Relaxed structures: Sc2AlBiO6

The Sc and Al atoms of Sc2AlBiO6 were arranged in different patterns on the sites that they share. All patterns used one cell of 20 atoms with 6 of these sites, and the atoms and the lattice relaxed.

Sc2AlBiO6 (R3), R3 order with 100% unlike pairs, relaxed in PBEsol (VASP):
{"group": "R3", "cell": {"a": 5.347, "c": 14.347}, "sites": [["Al", "3a", 0, 0, 0.0186], ["Bi", "3a", 0, 0, 0.494], ["O", "9b", 0.0166, 0.3409, 0.6232], ["O", "9b", 0.0843, 0.7128, 0.778], ["Sc", "3a", 0, 0, 0.2265], ["Sc", "3a", 0, 0, 0.7114]]}

Sc2AlBiO6 (R3), R3 order with 88% unlike pairs, relaxed in PBEsol (VASP):
{"group": "R3", "cell": {"a": 5.343, "c": 28.4}, "sites": [["Al", "3a", 0, 0, 0.1435], ["Al", "3a", 0, 0, 0.9906], ["Bi", "3a", 0, 0, 0.2533], ["Bi", "3a", 0, 0, 0.7554], ["O", "9b", 0.0139, 0.6734, 0.6884], ["O", "9b", 0.0511, 0.6867, 0.8543], ["O", "9b", 0.0818, 0.3426, 0.1106], ["O", "9b", 0.0943, 0.3656, 0.6094], ["Sc", "3a", 0, 0, 0.3875], ["Sc", "3a", 0, 0, 0.4948], ["Sc", "3a", 0, 0, 0.6452], ["Sc", "3a", 0, 0, 0.8878]]}

Sc2AlBiO6 (R3), R3 order with 38% unlike pairs, relaxed in PBEsol (VASP):
{"group": "R3", "cell": {"a": 5.367, "c": 28.107}, "sites": [["Al", "3a", 0, 0, 0.3918], ["Al", "3a", 0, 0, 0.4894], ["Bi", "3a", 0, 0, 0.2534], ["Bi", "3a", 0, 0, 0.7537], ["O", "9b", 0.0046, 0.6316, 0.0254], ["O", "9b", 0.0145, 0.6747, 0.1869], ["O", "9b", 0.083, 0.3646, 0.6099], ["O", "9b", 0.1032, 0.3724, 0.1067], ["Sc", "3a", 0, 0, 0.142], ["Sc", "3a", 0, 0, 0.6439], ["Sc", "3a", 0, 0, 0.8866], ["Sc", "3a", 0, 0, 0.9984]]}

Sc2AlBiO6 (R3), R3 order with 25% unlike pairs, relaxed in PBEsol (VASP):
{"group": "R3", "cell": {"a": 5.386, "c": 13.701}, "sites": [["Al", "3a", 0, 0, 0.2172], ["Bi", "3a", 0, 0, 0.4908], ["O", "9b", 0.0057, 0.3766, 0.9528], ["O", "9b", 0.1021, 0.7351, 0.7886], ["Sc", "3a", 0, 0, 0.005], ["Sc", "3a", 0, 0, 0.7168]]}
